Computed properties of ZrReS4 (Cm)

ZrReS4 was derived from ZrMoS4 (Cm; itself made from MoS2 by substitution) by replacing Mo by Re.

Method
Structure relaxed by r2SCAN+D3(BJ) in our DFT code. Also run on that structure: the hybrid HISS (our DFT code). Relaxed separately: the hybrid HSE06+D3(BJ) (our DFT code) and rVV10 (our DFT code).

Computing times, on virtual CPUs of a shared AMD EPYC server
Method | k-points | One run
r2SCAN+D3(BJ) (our DFT code) | 10×6×10 | 1.9 min on 1 CPU
rVV10 (our DFT code) | 10×6×10 | 70 s on 1 CPU
r2SCAN (our DFT code) | 10×6×10 | 66 s on 1 CPU
r2SCAN-L (VASP) | 10×6×10 | not given
HISS (our DFT code) | 8×5×8 | 98 s on 4 CPUs
HSE06+D3(BJ) (our DFT code) | 8×5×8 | 55 s on 4 CPUs
One run is the wall time to compute the 6-atom cell from scratch, at fixed geometry with those k-points, plus any analysis of its bands, orbitals and charges, which differs between methods.

The formation energy's elemental references include the S8 molecule. HSE06+D3(BJ) (our DFT code): In tests on layered crystals, this functional made a layer's own lattice about 1% too small, and put the layers about 3% too close. HSE06+D3(BJ) tends to make a metal's bands too wide and its moments too large, so a GGA is often nearer to measurement. HISS tends to make a metal's bands too wide and its moments too large, so a GGA is often nearer to measurement. HISS is a doubly range-separated hybrid on PBE, with exact exchange only at middle range. The density of states is a broadened average over interpolated bands, and can be 20% or more from the value at the Fermi level itself.

Structure
The crystal is monoclinic (Cm). Its primitive cell in JSON:
{"lattice_angstrom": [[0.0, 3.2999, 0.0], [-0.841, 0.0, 5.7569], [6.1785, -1.65, -0.1299]], "species": ["S", "S", "S", "S", "Zr", "Re"], "fractional": [[0.8767, 0.31, 0.7534], [0.1233, 0.3961, 0.2465], [0.3701, 0.7695, 0.7403], [0.631, 0.8615, 0.262], [0.0005, 0.9911, 0.001], [0.5004, 0.506, 0.0007]]}

Properties
Property | r2SCAN+D3(BJ) | HSE06+D3(BJ) | rVV10 | HISS
Formation energy (eV/atom) | −1.158 | −1.166 | −1.044 | n/a
Volume per atom (Å³) | 19.50 | 18.21 | 20.06 | n/a
Bulk modulus (GPa) | n/a | 62 | 50 | n/a
Density of states at E_F (states/eV per atom) | 0.25 | 0.17 | 0.31 | 0.15
Shear modulus (GPa) | n/a | 39 | 27 | n/a
Highest phonon at Γ (cm⁻¹) | 399 | 418 | 375 | n/a

It has no band gap in r2SCAN+D3(BJ), and the states at the Fermi level are mainly Re d, Zr d and S p. It has none in HISS or HSE06+D3(BJ) either.

Stability
At 0 K, r2SCAN+D3(BJ) finds no imaginary vibration at the zone centre.